Tetragonal La2NiS4 from first principles

The starting structure is that of La2CuO4 (I4/mmm), with Cu replaced by Ni and O replaced by S.

How was it computed?
PBE: plane-wave DFT, gave the structure
MACE-MPA-0: machine-learned potential, relaxed for itself
r2SCAN: meta-GGA DFT, at the PBE geometry

Computing times, on virtual CPUs of a shared Intel Xeon (Granite Rapids) server
Method | k-points | One run
PBE | 9×9×9 | 42 s on 8 CPUs
r2SCAN | 9×9×9 | 2.4 min on 2 CPUs
HSE03 | 5×5×5 | 6.4 min on 4 CPUs
MACE-MPA-0 | n/a | under 1 s on 1 CPU
One run is the wall time to compute the 7-atom cell from scratch, at fixed geometry with those k-points, plus any analysis of its bands, orbitals and charges, which differs between methods.

The density of states is a broadened average over interpolated bands, and can be 20% or more from the value at the Fermi level itself. The formation energy's elemental references include the S8 molecule. Bulk La2NiS4 was computed with parallel spins. At its relaxed geometry under PBE, the lower of two antiparallel starts ends within 15 meV per magnetic atom, so the true order is left open.

Where are the atoms?
The crystal is tetragonal (I4/mmm). Its primitive cell in POSCAR format:
La2NiS4
1.0
-4.6972 0 0
0 4.6972 0
2.3486 -2.3486 -7.3626
S Ni La
4 1 2
Direct
0.5 0 0
0 0.5 0
0.75 0.25 0.5
0.25 0.75 0.5
0 0 0
0.3576 0.3576 0.7152
0.6424 0.6424 0.2848

What does the calculation predict?
Property | PBE | MACE-MPA-0 | r2SCAN
Formation energy (eV/atom) | −1.509 | −1.545 | n/a
Spin moment per atom (μB) | 0.14 | n/a | 0.15
Volume per atom (Å³) | 23.21 | 22.69 | n/a
Bulk modulus (GPa) | 64 | 77 | n/a
Density of states at E_F (states/eV per atom) | 0.73 | n/a | 0.59
Shear modulus (GPa) | 15 | 23 | n/a
Highest phonon at Γ (cm⁻¹) | 274 | 268 | n/a

It has no band gap in PBE, and the states at the Fermi level are mainly S p and Ni d.

What is known of its stability?
At 0 K, PBE finds no imaginary vibration at the zone centre.